Crystal record: Co5PdHfGe4 (Amm2)

This crystal was modelled from Ni6HfGe4 (P-6m2) by replacing Ni by Co, then replacing 16.7% of the Co by Pd in an ordered pattern.

Our DFT code relaxed the cell in r2SCAN, with our DFT code's soft PAW datasets, plane waves to 500 eV, Gaussian smearing of 0.1 eV. A copy was also relaxed with the hybrid HSE06 (our DFT code) and PBEsol (our DFT code).

Computing times, on virtual CPUs of a shared AMD EPYC server
Method | k-points | One run
r2SCAN (our DFT code) | 5×5×8 | 2.8 min on 1 CPU
r2SCAN (VASP) | 5×5×8 | not given
PBEsol (our DFT code) | 5×5×8 | 2 min on 1 CPU
rMS-RPBEl (VASP) | 5×5×8 | not given
r2SCAN (our DFT code, second run) | 5×5×8 | 81 s on 1 CPU
HSE06 (our DFT code) | 5×5×8 | 2.2 min on 8 CPUs
HISS (our DFT code) | 5×5×8 | 1.8 min on 8 CPUs
One run is the wall time to compute the 11-atom cell from scratch, at fixed geometry with those k-points, plus any analysis of its bands, orbitals and charges, which differs between methods.

The properties listed below are for a state with no moment on Co. HSE06 tends to make a metal's bands too wide and its moments too large, so a GGA is often nearer to measurement. The density of states is a broadened average over interpolated bands, and can be 20% or more from the value at the Fermi level itself.

The crystal is orthorhombic (Amm2). Its primitive cell in POSCAR format:
Co5PdHfGe4
1.0
6.7915 0.0206 0
-3.3779 5.8919 0
0 0 3.6144
Pd Co Ge Hf
1 5 4 1
Direct
0.5373 0.4627 0
0.9382 0.4628 0
0.5372 0.0618 0
0.2098 0.7902 0.5
0.6064 0.8059 0.5
0.1941 0.3936 0.5
0.331 0.669 0
0.7992 0.2008 0.5
0.3654 0.1684 0.5
0.8316 0.6346 0.5
0.9832 0.0168 0

Property | Method and value
Formation energy (eV/atom) | r2SCAN gives −0.196, HSE06 gives −0.085, PBEsol gives −0.386
Volume per atom (Å³) | r2SCAN gives 13.17, HSE06 gives 13.01, PBEsol gives 13.02
Density of states within 0.4 eV of E_F (states/eV per atom) | r2SCAN gives 0.68, HSE06 gives 0.39, PBEsol gives 0.73

It has no band gap in r2SCAN, and the states at the Fermi level are mainly Co d. It has none in HSE06 or HISS either.

At 0 K, the machine-learned potential PET-OMat-S finds no imaginary vibration in a supercell of 22 atoms. Its r2SCAN energy of mixing from Co6HfGe4 and Pd6HfGe4 in the P-6m2 structure is +28 meV/atom.